Computed properties of MgCdZn3SSe4 (Cm)

MgCdZn3SSe4 was built from Mg2Zn3SSe4 (Cm; itself made from ZnSe by substitution) by replacing 50% of the Mg by Cd in an ordered pattern.

The geometry is from HSE06 (our DFT code, 420 eV cutoff) under symmetry constraints. Values from r2SCAN (our DFT code) follow a separate relaxation.

Computing times, on virtual CPUs of a shared AMD EPYC server
Method | k-points | One run
HSE06 (our DFT code) | 4×3×4 | 90 s on 2 CPUs
r2SCAN (our DFT code) | 6×5×6 | 2.7 min on 1 CPU
rSCAN (VASP) | 6×5×6 | not given
CAM-B3LYP (our DFT code) | 4×3×4 | 3.2 min on 2 CPUs
One run is the wall time to compute the 10-atom cell from scratch, at fixed geometry with those k-points, plus any analysis of its bands, orbitals and charges, which differs between methods. Semilocal runs correct the energies, forces and stresses of HSE06 (our DFT code) and CAM-B3LYP (our DFT code) for a coarse k-mesh, and a single run's time leaves them out.

The formation energy's elemental references include the S8 molecule. The HSE06 k-mesh is coarse, which can put its gap about 0.05 eV off.

data_MgCdZn3SSe4
_symmetry_space_group_name_H-M 'Cm'
_symmetry_Int_Tables_number 8
_cell_length_a 21.174
_cell_length_b 4.086
_cell_length_c 5.814
_cell_angle_alpha 90
_cell_angle_beta 105.86
_cell_angle_gamma 90
loop_
_atom_site_label
_atom_site_fract_x
_atom_site_fract_y
_atom_site_fract_z
Cd1 0.0016 0 0.018
Mg1 0.7971 0 0.794
S1 0.5001 0 0.2782
Zn1 0.4031 0 0.4016
Zn2 0.2004 0 0.1948
Zn3 0.5977 0 0.5922
Se1 0.8991 0 0.6372
Se2 0.3018 0 0.0624
Se3 0.6949 0 0.4315
Se4 0.1041 0 0.84

At 0 K, HSE06 finds no imaginary vibration at the zone centre. Its HSE06 energy of mixing from Mg2Zn3SSe4 and Cd2Zn3SSe4 in the Cm structure is +6 meV/atom.

Property | Method and value
Band gap (eV) | HSE06 gives 2.47, r2SCAN gives 2.00
Formation energy (eV/atom) | HSE06 gives −0.963, r2SCAN gives −0.965
Volume per atom (Å³) | HSE06 gives 24.19, r2SCAN gives 23.88

In HSE06 the gap is direct. CAM-B3LYP typically makes a semiconductor's gap 2.5 eV too wide. The hybrid CAM-B3LYP in our DFT code disagrees on the band gap, giving 5.01 eV. All-electron LDA in the program Elk disagrees on the band gap, giving 1.15 eV. mBEEF in the program VASP has no result, as its relaxation didn't settle in 14 steps.